Trigonal HfZrSnS6 from first principles

The starting structure is that of ZrS2 (P-3m1), with 1/3 of the Zr replaced by Hf and 1/3 of the Zr replaced by Sn in one ordered arrangement.

How was it computed?
We optimised the atoms and lattice with plane-wave PBE+D3(BJ) in VASP, keeping the symmetry. We then ran the hybrid HSE06@PBE (GPAW) on the result. For comparison we relaxed it with the machine-learned potential PET-OMAD-S+D3(BJ).

Computing times, on virtual CPUs of a shared server
Method | k-points | One run
PBE+D3(BJ) (VASP) | 9×9×2 | not given
HSE06@PBE (GPAW) | 5×5×1 | 2.2 min on 2 CPUs
PET-OMAD-S+D3(BJ) | n/a | under 1 s on 1 CPU
One run is the wall time to compute the 9-atom cell from scratch, at fixed geometry with those k-points, plus any analysis of its bands, orbitals and charges, which differs between methods.

The HSE06@PBE k-mesh misses a band edge, which was reached by a step of 0.14 eV along the PBE+D3(BJ) bands. The formation energy's elemental references include the S8 molecule.

Where are the atoms?
The crystal is trigonal (P3m1). Its primitive cell in fractional coordinates:
a, b, c = 3.632, 3.632, 17.28 Å; α, β, γ = 90°, 90°, 120°
S 0.6667 0.3333 0.2512
S 0.3333 0.6667 0.0858
S 0.6667 0.3333 0.5813
S 0.3333 0.6667 0.4177
S 0.6667 0.3333 0.9134
S 0.3333 0.6667 0.7506
Zr 0 0 0.6659
Sn 0 0 0.9996
Hf 0 0 0.3345

What is known of its stability?
At 0 K, PET-OMAD-S+D3(BJ) finds no imaginary vibration in a supercell of 36 atoms.

What does the calculation predict?
Band gap (eV): PBE+D3(BJ) gives 0.79, HSE06@PBE gives 1.75
Formation energy (eV/atom): PBE+D3(BJ) gives −1.295, PET-OMAD-S+D3(BJ) gives −1.335
Volume per atom (Å³): PBE+D3(BJ) gives 21.94, PET-OMAD-S+D3(BJ) gives 20.60
Bulk modulus (GPa): PET-OMAD-S+D3(BJ) gives 47

In PBE+D3(BJ) the gap is indirect; the valence edge is mainly S p.